Trigonal LiScHf2O6 from first principles

This crystal was built from LiScPb2O6 (R3) by replacing Pb by Hf.

The geometry is from PBEsol (VASP, 520 eV cutoff) under symmetry constraints. Single-point runs followed with G0W0@PBEsol (VASP). Values from the machine-learned potential SevenNet-0+D3(BJ) follow a separate relaxation.

Computing times, on virtual CPUs of a shared Intel Xeon server
Method | k-points | One run
PBEsol (VASP) | 5×5×5 | 81 s on 1 CPU
r2SCAN (VASP) | 5×5×5 | 3.4 min on 1 CPU
TASK (VASP) | 5×5×5 | 2.4 min on 1 CPU
N12-SX (VASP) | 3×3×3 | 2.8 min on 16 CPUs
HSE06 (VASP) | 3×3×3 | 4.1 min on 16 CPUs
G0W0@PBEsol (VASP) | 4×4×4 | 49 min on 16 CPUs
evGW@r2SCAN (VASP) | 3×3×3 | 13 min on 16 CPUs
RPA@r2SCAN (VASP) | n/a | 55 min on 16 CPUs
G0W0+BSE (VASP) | 5×5×5 | 14 min on 16 CPUs
SevenNet-0+D3(BJ) | n/a | under 1 s on 1 CPU
One run is the wall time to compute the 10-atom cell from scratch, at fixed geometry with those k-points, plus any analysis of its bands, orbitals and charges, which differs between methods. Semilocal runs correct the energies, forces and stresses of N12-SX (VASP) and HSE06 (VASP) for a coarse k-mesh, and a single run's time leaves them out. The time of a method with +BSE in its name includes its semilocal bands and screening, but not the run whose gap it borrows. The RPA's time for a cell covers about twenty starts of its program, on the primitive cell and several k-meshes, which count as one run.

The G0W0@PBEsol gap is rough, as its basis and k-mesh aren't fully converged.

The crystal is trigonal (R3). Its primitive cell in extended XYZ format, in Å:
10
Lattice="2.6591 1.5352 4.7411 -2.6591 1.5352 4.7411 0 -3.0705 4.7411" pbc="T T T"
Li 0 0 0.13
O -1.552 -0.133 5.506
O 0.661 1.41 5.506
O 0.891 -1.278 5.506
O -1.012 -1.602 7.814
O -0.882 1.677 7.814
O 1.893 -0.075 7.814
Sc 0 0 7.043
Hf 0 0 11.189
Hf 0 0 4.065

At 0 K, PBEsol finds no imaginary vibration at the zone centre. The RPA's numerical error is about 5 meV per atom in a crystal with a clear gap and 15 in one without, or at times three times that, so it doesn't resolve smaller differences. In RPA@r2SCAN (VASP), at the PBEsol geometry and so with some strain energy, this crystal's formation energy from the elements is −3.525 eV/atom.

Property | Method and value
Band gap (eV) | PBEsol gives 4.63, G0W0@PBEsol gives 6.85
Formation energy (eV/atom) | PBEsol gives −3.399, SevenNet-0+D3(BJ) gives −3.407
Volume per atom (Å³) | PBEsol gives 11.61, SevenNet-0+D3(BJ) gives 11.72
Mean static permittivity | PBEsol gives 21.0
Bulk modulus (GPa) | PBEsol gives 148, SevenNet-0+D3(BJ) gives 136
Harmonic-mean electron mass (m_e) | PBEsol gives 1.626

In PBEsol the valence edge is mainly O p; the conduction edge is mainly Sc d and Hf d. evGW@r2SCAN tends to overestimate gaps. The self-consistent evGW@r2SCAN in the program VASP gives a band gap of 7.82 eV. Excitons were added by the Bethe-Salpeter equation (G0W0+BSE, in VASP), on PBEsol bands moved rigidly to the gap of G0W0@PBEsol. In tests, such excitons' binding energies lay up to 35% above those of published calculations. The ions are held still. In a polar crystal their screening weakens the real binding, at times severalfold if it is well under 1 eV. The equation's k-mesh and limited bands can put its refractive index 5% off, or 10% near the absorption edge. Too narrow a borrowed gap puts the excitons too low by as much, and an index too high. In G0W0+BSE, the lowest direct exciton's binding energy is 0.88 eV, the lowest bright exciton's energy is 6.02 eV and the mean refractive index at 589 nm is 2.08. The binding energy counts from the smallest direct gap, and that exciton is bright.